Relaxed structures: Hf2ZrS4Se2

The amount of As in Hf2ZrS4Se2 was varied, by putting it in place of one Se atom in cells of 27 and 18 atoms. In each cell the atoms and the lattice relaxed.

As substituting for Se in Hf2ZrS4Se2 (C2/m), 16.7% As, relaxed in r2SCAN+D3(BJ) (VASP):
27
Lattice="-6.7101 -5.4992 -0.1013 -6.7101 5.4992 -0.1013 2.2945 0 -8.3892" pbc="T T T"
Zr -4.426 -3.665 -8.487
Zr -4.426 -0.001 -8.487
S -9.365 0.002 -8.319
S -2.654 -1.833 -8.203
S -2.655 1.831 -8.218
S -4.687 -3.663 -5.932
S -4.687 -0.003 -5.932
S -4.686 3.666 -5.946
Hf -9.658 -0.016 -5.803
Hf -2.965 -1.833 -5.696
Hf -2.948 1.849 -5.702
As -7.73 -1.833 -5.531
Se -7.75 1.833 -5.53
Se -1.04 0 -5.428
Se -10.075 0.003 -3.165
Se -3.372 -1.833 -3.062
Se -3.365 1.83 -3.064
Hf -8.159 -1.833 -2.908
Hf -8.166 1.834 -2.892
Hf -1.455 -0.001 -2.791
S -6.444 3.666 -2.656
S -6.443 -3.676 -2.644
S -6.443 0.009 -2.644
S -8.486 -1.833 -0.369
S -8.484 1.836 -0.385
S -1.774 -0.003 -0.284
Zr -6.707 3.666 -0.105

As substituting for Se in Hf2ZrS4Se2 (C2/m), 16.7% As, relaxed in PBE+D3(BJ) (VASP):
27
Lattice="-6.6025 -5.4486 -0.1292 -6.6025 5.4486 -0.1292 2.2212 0 -8.2821" pbc="T T T"
Zr -4.388 -3.631 -8.41
Zr -4.388 -0.001 -8.41
S -9.208 0 -8.288
S -2.605 1.816 -8.159
S -2.604 -1.816 -8.147
S -4.685 -3.628 -5.862
S -4.685 -0.004 -5.862
S -4.685 3.632 -5.876
Hf -9.53 -0.017 -5.775
Hf -2.939 -1.816 -5.644
Hf -2.928 1.833 -5.646
As -7.565 -1.816 -5.539
Se -7.597 1.813 -5.528
Se -0.994 0.004 -5.398
Se -9.983 0.005 -3.141
Se -3.383 -1.816 -3.013
Se -3.38 1.812 -3.012
Hf -8.045 -1.816 -2.909
Hf -8.048 1.816 -2.892
Hf -1.446 0 -2.763
S -6.307 -3.64 -2.666
S -6.307 0.007 -2.666
S -6.309 3.632 -2.675
S -8.392 -1.816 -0.373
S -8.389 1.818 -0.389
S -1.786 -0.002 -0.26
Zr -6.599 3.632 -0.133

As substituting for Se in Hf2ZrS4Se2 (C2/m), 25% As, relaxed in r2SCAN+D3(BJ) (VASP):
18
Lattice="6.6808 -1.7869 0.1047 -0.0442 -7.3061 0.0242 2.2703 -3.6122 -8.4084" pbc="T T T"
Zr 8.908 -10.874 -8.281
S 3.988 -10.927 -8.108
S 4.004 -7.273 -8.11
S 1.971 -9.098 -5.826
S 1.974 -5.409 -5.844
Hf 3.697 -7.246 -5.595
Hf 3.744 -3.629 -5.624
Se 5.623 -9.091 -5.305
As 5.661 -5.462 -5.322
Se 3.277 -7.263 -2.958
Se 3.308 -3.601 -2.98
Hf 5.184 -9.092 -2.657
Hf 5.202 -5.443 -2.698
S 6.918 -7.284 -2.421
S 6.942 -3.614 -2.439
S 4.883 -5.43 -0.164
S 4.896 -1.78 -0.177
Zr 6.661 -3.618 0.098

As substituting for Se in Hf2ZrS4Se2 (C2/m), 25% As, relaxed in PBE+D3(BJ) (VASP):
18
Lattice="6.5843 -1.7773 0.1305 -0.0372 -7.2437 0.0209 2.2047 -3.5866 -8.2837" pbc="T T T"
Zr 8.757 -10.792 -8.133
S 3.947 -10.839 -8.013
S 3.96 -7.215 -8.011
S 1.881 -9.031 -5.714
S 1.877 -5.366 -5.734
Hf 3.621 -7.19 -5.502
Hf 3.669 -3.603 -5.528
As 5.62 -5.423 -5.273
Se 5.571 -9.016 -5.242
Se 3.169 -7.208 -2.87
Se 3.197 -3.576 -2.89
Hf 5.099 -9.018 -2.598
Hf 5.116 -5.401 -2.641
S 6.852 -7.226 -2.391
S 6.872 -3.588 -2.409
S 4.78 -5.391 -0.117
S 4.79 -1.772 -0.115
Zr 6.572 -3.592 0.121
